Relaxed structures: K2AgGaCl6

Biaxial strain was applied to K2AgGaCl6 in the (111) plane. Positive strain is tensile. The atoms and the rest of the lattice relaxed, so that the only stress is the imposed one.

K2AgGaCl6 (Fm-3m), -0.5% biaxial strain in the (111) plane, relaxed in PBEsol (GPAW):
{"group": "R-3m", "cell": {"a": 7.022, "c": 17.396}, "sites": [["Ag", "3b", 0, 0, 0.5], ["Cl", "18h", 0.0148, 0.5074, 0.7456], ["Ga", "3a", 0, 0, 0], ["K", "6c", 0, 0, 0.2505]]}

K2AgGaCl6 (Fm-3m), -1% biaxial strain in the (111) plane, relaxed in PBEsol (GPAW):
{"group": "R-3m", "cell": {"a": 6.986, "c": 17.515}, "sites": [["Ag", "3b", 0, 0, 0.5], ["Cl", "18h", 0.0136, 0.5068, 0.7451], ["Ga", "3a", 0, 0, 0], ["K", "6c", 0, 0, 0.2518]]}

K2AgGaCl6 (Fm-3m), -1.5% biaxial strain in the (111) plane, relaxed in PBEsol (GPAW):
{"group": "R-3m", "cell": {"a": 6.951, "c": 17.634}, "sites": [["Ag", "3b", 0, 0, 0.5], ["Cl", "18h", 0.0125, 0.5062, 0.7447], ["Ga", "3a", 0, 0, 0], ["K", "6c", 0, 0, 0.2526]]}

K2AgGaCl6 (Fm-3m), -1.5% biaxial strain in the (111) plane, other dimensions held, relaxed in PBEsol (GPAW):
{"group": "R-3m", "cell": {"a": 6.951, "c": 17.286}, "sites": [["Ag", "3b", 0, 0, 0.5], ["Cl", "18h", 0.0135, 0.5068, 0.7457], ["Ga", "3a", 0, 0, 0], ["K", "6c", 0, 0, 0.2504]]}
